Computed properties of CaAuMgSi2 (I-4m2)

CaAuMgSi2 was built from CaAgZnSi2 (I-4m2) by replacing Zn by Mg, then replacing Ag by Au.

Structure relaxed by r2SCAN in our DFT code. Relaxed separately: the hybrid HSE06 (our DFT code), PBEsol (our DFT code) and the machine-learned potential PET-MAD-S 1.6.

Computing times, on virtual CPUs of a shared AMD EPYC server
Method | k-points | One run
r2SCAN (our DFT code) | 9×9×9 | 43 s on 1 CPU
r2SCAN (VASP) | 9×9×9 | not given
PBEsol (our DFT code) | 9×9×9 | 27 s on 1 CPU
MS-PBEl (VASP) | 9×9×9 | not given
TPSS (VASP) | 9×9×9 | not given
HSE06 (our DFT code) | 7×7×7 | 78 s on 2 CPUs
PET-MAD-S 1.6 | n/a | under 1 s on 1 CPU
One run is the wall time to compute the 5-atom cell from scratch, at fixed geometry with those k-points, plus any analysis of its bands, orbitals and charges, which differs between methods.

HSE06 tends to make a metal's bands too wide and its moments too large, so a GGA is often nearer to measurement. The density of states is a broadened average over interpolated bands, and can be 20% or more from the value at the Fermi level itself.

The crystal is tetragonal, I-4m2 (No. 119), with a = 4.207 Å, c = 10.896 Å. Its sites are Si 4e (0, 0, 0.3942); Ca 2a (0, 0, 0); Mg 2d (1/2, 0, 1/4); Au 2c (0, 1/2, 1/4).

Property | Method and value
Formation energy (eV/atom) | r2SCAN gives −0.516, HSE06 gives −0.467, PBEsol gives −0.516, PET-MAD-S 1.6 gives −0.499
Volume per atom (Å³) | r2SCAN gives 19.28, HSE06 gives 19.36, PBEsol gives 18.93, PET-MAD-S 1.6 gives 19.42
Bulk modulus (GPa) | HSE06 gives 77, PBEsol gives 80, PET-MAD-S 1.6 gives 75
Density of states at E_F (states/eV per atom) | r2SCAN gives 0.20, HSE06 gives 0.16, PBEsol gives 0.21
Shear modulus (GPa) | HSE06 gives 48, PBEsol gives 49, PET-MAD-S 1.6 gives 43
Debye temperature from elasticity (K) | HSE06 gives 366, PBEsol gives 368, PET-MAD-S 1.6 gives 345
Highest phonon at Γ (cm⁻¹) | r2SCAN gives 458, HSE06 gives 464, PBEsol gives 457, PET-MAD-S 1.6 gives 449

It has no band gap in r2SCAN. It has none in HSE06 either.

At 0 K, r2SCAN finds no imaginary vibration at the zone centre.